Relaxed structures: CsRbS2

In CsRbS2, every Rb atom was replaced by Li, Na or K. Each began in the structure of CsRbS2, and the atoms and the lattice relaxed within its symmetry.

CsRbS2 (Imm2), relaxed in GAM (VASP):
{"group": "Imm2", "cell": {"a": 5.165, "b": 7.257, "c": 8.84}, "sites": [["Cs", "2a", 0, 0, 0.011], ["Rb", "2a", 0, 0, 0.5446], ["S", "4d", 0, 0.3575, 0.2695]]}

CsRbS2 (Imm2), relaxed in AM05 (SIESTA):
{"group": "Imm2", "cell": {"a": 5.046, "b": 7.092, "c": 8.727}, "sites": [["Cs", "2a", 0, 0, 0.0016], ["Rb", "2a", 0, 0, 0.5522], ["S", "4d", 0, 0.3491, 0.2704]]}

CsLiS2 (Imm2), relaxed in PBEsol (Quantum ESPRESSO):
{"group": "Imm2", "cell": {"a": 4.114, "b": 7.517, "c": 9.103}, "sites": [["Cs", "2a", 0, 0, 0.0053], ["Li", "2a", 0, 0, 0.6385], ["S", "4d", 0, 0.3584, 0.2254]]}

CsLiS2 (Imm2), relaxed in r2SCAN (VASP) (doubtful: it relaxed to a cell whose proportions differ from the given one's by over 8%):
{"group": "Imm2", "cell": {"a": 4.149, "b": 7.736, "c": 9.214}, "sites": [["Cs", "2a", 0, 0, 0.0099], ["Li", "2a", 0, 0, 0.6402], ["S", "4d", 0, 0.3627, 0.2222]]}

CsLiS2 (Imm2), relaxed in GAM (VASP):
{"group": "Imm2", "cell": {"a": 4.217, "b": 7.701, "c": 9.34}, "sites": [["Cs", "2a", 0, 0, 0.0109], ["Li", "2a", 0, 0, 0.6415], ["S", "4d", 0, 0.365, 0.2211]]}

CsLiS2 (Imm2), relaxed in AM05 (SIESTA):
{"group": "Imm2", "cell": {"a": 4.15, "b": 7.452, "c": 9.215}, "sites": [["Cs", "2a", 0, 0, 0.0013], ["Li", "2a", 0, 0, 0.6362], ["S", "4d", 0, 0.3554, 0.2285]]}

CsNaS2 (Imm2), unstable to distortion according to a learned potential, relaxed in GAM (VASP):
{"group": "Imm2", "cell": {"a": 4.621, "b": 7.66, "c": 8.781}, "sites": [["Cs", "2a", 0, 0, 0.0194], ["Na", "2a", 0, 0, 0.5945], ["S", "4d", 0, 0.3642, 0.2403]]}

CsNaS2 (Imm2), unstable to distortion according to a learned potential, relaxed in AM05 (SIESTA):
{"group": "Imm2", "cell": {"a": 4.544, "b": 7.392, "c": 8.574}, "sites": [["Cs", "2a", 0, 0, 0.0112], ["Na", "2a", 0, 0, 0.5896], ["S", "4d", 0, 0.3543, 0.2469]]}

CsKS2 (Imm2), relaxed in GAM (VASP):
{"group": "Imm2", "cell": {"a": 5.025, "b": 7.264, "c": 8.747}, "sites": [["Cs", "2a", 0, 0, 0.0134], ["K", "2a", 0, 0, 0.5534], ["S", "4d", 0, 0.3575, 0.2639]]}

CsKS2 (Imm2), relaxed in AM05 (SIESTA):
{"group": "Imm2", "cell": {"a": 4.93, "b": 7.071, "c": 8.614}, "sites": [["Cs", "2a", 0, 0, 0.0042], ["K", "2a", 0, 0, 0.5584], ["S", "4d", 0, 0.3486, 0.266]]}

CsKS2 (Imm2), held on the lattice of CsRbS2, relaxed in GAM (VASP):
{"group": "Imm2", "cell": {"a": 5.165, "b": 7.257, "c": 8.84}, "sites": [["Cs", "2a", 0, 0, 0.0088], ["K", "2a", 0, 0, 0.5577], ["S", "4d", 0, 0.3572, 0.264]]}

CsKS2 (Imm2), held on the lattice of CsRbS2, relaxed in AM05 (SIESTA):
{"group": "Imm2", "cell": {"a": 5.046, "b": 7.091, "c": 8.728}, "sites": [["Cs", "2a", 0, 0, 0.9998], ["K", "2a", 0, 0, 0.5631], ["S", "4d", 0, 0.3488, 0.2659]]}
